Triclinic N4I3BrCl4 from first principles

This crystal was modelled from NBrCl (P1) by replacing 75% of the Br by I in an ordered pattern.

Method
We optimised the atoms and lattice with plane-wave r2SCAN+D3(BJ), keeping the symmetry. For comparison we relaxed it with the hybrid HSE06+D3(BJ) and rVV10.

Computing times, on virtual CPUs of a shared Intel Xeon server
Method | k-points | One run
r2SCAN+D3(BJ) | 4×5×4 | 2.7 min on 2 CPUs
rVV10 | 4×5×4 | 3.3 min on 1 CPU
HSE06+D3(BJ) | 2×2×2 | 1.8 min on 1 CPU
One run is the wall time to compute the 12-atom cell from scratch, at fixed geometry with those k-points, plus any analysis of its bands, orbitals and charges, which differs between methods. Semilocal runs correct the energies, forces and stresses of HSE06+D3(BJ) for a coarse k-mesh, and a single run's time leaves them out.

Spin-orbit coupling is left out of the properties listed below, though the crystal holds I. The formation energy's elemental references include the Br2 molecule and the I2 molecule. HSE06+D3(BJ): In tests on layered crystals, this functional made a layer's own lattice about 1% too small, and put the layers about 3% too close. The HSE06+D3(BJ) k-mesh is coarse, which can put its gap about 0.05 eV off.

Structure
The crystal is triclinic (P-1). Its primitive cell in extended XYZ format, in Å:
12
Lattice="4.6212 6.2448 0.002 2.0851 -6.3948 4.1775 2.9579 -6.073 -4.126" pbc="T T T"
N 0.189 -0.025 0.022
N 2.736 -6.243 0.025
N 3.381 -6.118 0.899
N 3.844 -5.942 -3.276
Cl 6.31 -7.748 -0.473
Cl 3.755 -1.385 -0.624
Cl 4.429 1.632 1.399
Cl 6.984 -4.731 1.55
I 4.538 -9.217 -1.601
I 2.016 -2.983 -1.627
I 5.37 -3.058 0.463
Br 5.806 -2.897 -3.689

Properties
Property | r2SCAN+D3(BJ) | HSE06+D3(BJ) | rVV10
Band gap (eV) | 1.58 | 2.52 | 0.99
Formation energy (eV/atom) | −0.243 | −0.245 | −0.308
Volume per atom (Å³) | 30.84 | 30.40 | 29.65
Bulk modulus (GPa) | n/a | 6 | 9

In r2SCAN+D3(BJ) the gap is nearly direct in this ordered cell; the valence edge is mainly I p; the conduction edge is mainly Cl p, I p and Br p.

Stability
At 0 K, r2SCAN+D3(BJ) finds no imaginary vibration at the zone centre, though HSE06+D3(BJ) finds it unstable, with imaginary vibration at the zone centre (down to 56i cm⁻¹).